Computed properties of CaRh3GaGe (P-6m2)

The starting structure is a calculated one from the Open Quantum Materials Database.

r2SCAN: meta-GGA DFT, gave the structure
HSE06: hybrid DFT, relaxed for itself

Computing times, on virtual CPUs of a shared AMD EPYC server
Method | k-points | One run
r2SCAN | 8×8×11 | 65 s on 1 CPU
r2SCAN (second run) | 8×8×11 | 34 s on 1 CPU
HSE06 | 7×7×9 | 53 s on 6 CPUs
HISS+SOC | 7×7×9 | 2.5 min on 16 CPUs
PBEsol+DMFT (w2dynamics) | 14×10×10 | not given
One run is the wall time to compute the 6-atom cell from scratch, at fixed geometry with those k-points, plus any analysis of its bands, orbitals and charges, which differs between methods. DMFT's k-points and times are for primitive cells, which can have fewer atoms, and one run covers its bands and all the iterations of its loop.

The plasma energy is the unscreened one, from the bands' slopes on the Fermi surface, which was sampled on a fine grid of its own, and not on the k-mesh. It is not the plasmon's energy, which is shifted by transitions between bands. Among metals that have been measured, Drude fits to optical data mostly come within 10% of such values for simple and noble metals. They are up to about 40% lower for transition metals and their compounds, and lower still for strongly correlated ones. The mean over directions is a root mean square, and can be far from the value in any one direction: here the values in the basal plane and along c differ by a factor of up to 2.8. The product ρλ of resistivity and mean free path follows from the Fermi surface alone, which was sampled on a fine grid of its own, and not on the k-mesh. It assumes one mean free path λ for all electrons, and gives neither ρ nor λ by itself. The smaller it is, the less resistivity a thin film's or wire's surfaces add. As a guide to real films it is rough: among metals that have been measured, fits to resistivity against thickness match it for some, and are larger for most, at times tenfold. The mean over directions is a harmonic one, and can be far from the value in any one direction: here the values in the basal plane and along c differ by a factor of up to 5.8. HSE06 tends to make a metal's bands too wide and its moments too large, so a GGA is often nearer to measurement.

Formation energy (eV/atom): r2SCAN gives −0.736, HSE06 gives −0.857
Volume per atom (Å³): r2SCAN gives 17.08, HSE06 gives 17.05
Drude plasma energy (mean over directions), in eV: r2SCAN gives 5.65
Resistivity times mean free path, ρλ (mean over directions), in 10⁻¹⁶ Ω m²: r2SCAN gives 11.7

It has no band gap in r2SCAN. It has none in HSE06 or HISS+SOC either. Dynamical mean-field theory (PBEsol+DMFT in w2dynamics; U = 4.5 eV and J = 0.67 eV on Rh d) describes the paramagnet at 600 K. Such results depend on U and J. The paramagnet is a Fermi liquid. It has a mass enhancement of 1.1 and no large unscreened d moment.

At 0 K, PBEsol in a DFT program finds an imaginary vibration in a supercell of 96 atoms, which may only come from too few k-points, though HSE06 finds no imaginary vibration at the zone centre.

The crystal is hexagonal (P-6m2). Its primitive cell in POSCAR format:
CaRh3GaGe
1.0
5.6494 0 0
-2.8247 4.8925 0
0 0 3.7082
Ca Ga Ge Rh
1 1 1 3
Direct
0 0 0
0.3333 0.6667 0
0.6667 0.3333 0
0.5009 0.4991 0.5
0.9981 0.4991 0.5
0.5009 0.0019 0.5